Relaxed structures: BiNbTe2

In BiNbTe2, every Bi atom was replaced by Al, Y or Lu. Each began in the structure of BiNbTe2, and the atoms and the lattice relaxed within its symmetry.

BiNbTe2 (P-3m1), unstable to distortion according to a learned potential, relaxed in PBE (VASP):
{"group": "P-3m1", "cell": {"a": 3.585, "c": 10.184}, "sites": [["Bi", "1b", 0, 0, 0.5], ["Nb", "1a", 0, 0, 0], ["Te", "2d", "1/3", "2/3", 0.186]]}
